Relaxed structures: HfZrTi2O8

One point defect at a time was put into HfZrTi2O8: O vacancy (site 2 of 2); Zr-on-Ti antisite (site 2 of 2); Hf-on-Ti antisite (site 2 of 2). The perfect cell has 24 atoms. Its lattice was held, and the atoms relaxed.

A neutral O vacancy (site 2 of 2) in HfZrTi2O8 (I-4), 24-atom cell, relaxed in PBE (VASP):
23
Lattice="-2.4919 2.4919 5.2667 2.4919 -2.4919 5.2667 4.9838 4.9838 0" pbc="T T T"
O 1.351 1.537 1.701
O 3.736 3.578 1.696
Zr 2.44 4.952 2.678
O -0.891 1.071 3.451
O 4.083 1.182 3.498
O 0.864 3.829 3.537
O 5.92 3.74 3.666
O 1.544 1.173 4.341
O 3.392 3.826 4.398
Hf -0.028 0.041 5.25
Ti 2.486 2.478 5.27
Ti 7.381 2.542 5.345
O 3.817 1.538 6.163
O -1.169 1.563 6.182
O 1.207 3.482 6.191
O 1.132 0.89 6.961
O 3.946 4.075 6.986
Ti 2.532 4.995 7.843
Ti 2.477 -0.056 7.855
Zr 0.005 2.463 7.906
O 0.893 1.358 9.672
O 4.056 3.65 9.67
Hf 2.489 2.481 10.509

A neutral Zr-on-Ti antisite (site 2 of 2) in HfZrTi2O8 (I-4), 24-atom cell, relaxed in PBE (VASP):
24
Lattice="-2.4919 2.4919 5.2667 2.4919 -2.4919 5.2667 4.9838 4.9838 0" pbc="T T T"
Hf 2.492 2.492 0.034
O 1.254 1.507 1.706
O 3.73 3.476 1.706
Zr 2.458 -0.008 2.634
Zr 2.526 4.992 2.634
O -0.967 1.247 3.509
O 5.951 3.737 3.509
O 3.977 1.233 3.64
O 1.007 3.751 3.64
O 1.486 1.065 4.301
O 3.498 3.918 4.301
Hf 0 0 5.237
Zr 2.492 2.492 5.282
O -1.13 1.543 6.13
O 6.114 3.441 6.13
O 3.89 1.466 6.282
O 1.094 3.518 6.282
O 1.239 1.005 6.938
O 3.745 3.979 6.938
Ti 2.514 0.032 7.895
Ti 2.469 4.951 7.895
O 0.955 1.341 9.627
O 4.029 3.642 9.627
Ti 0 0 10.521

A neutral Hf-on-Ti antisite (site 2 of 2) in HfZrTi2O8 (I-4), 24-atom cell, relaxed in PBE (VASP):
24
Lattice="-2.4919 2.4919 5.2667 2.4919 -2.4919 5.2667 4.9838 4.9838 0" pbc="T T T"
Hf 2.492 2.492 0.039
O 1.263 1.513 1.707
O 3.72 3.471 1.707
Zr 2.461 -0.005 2.634
Zr 2.523 4.989 2.634
O -0.963 1.238 3.506
O 5.946 3.746 3.506
O 3.975 1.237 3.644
O 1.009 3.747 3.644
O 1.492 1.075 4.307
O 3.491 3.909 4.307
Hf 0 0 5.233
Hf 2.492 2.492 5.281
O -1.131 1.543 6.129
O 6.115 3.441 6.129
O 3.879 1.474 6.277
O 1.105 3.51 6.277
O 1.24 1.005 6.939
O 3.744 3.979 6.939
Ti 2.515 0.032 7.896
Ti 2.469 4.951 7.896
O 0.956 1.34 9.625
O 4.028 3.644 9.625
Ti 0 0 10.519
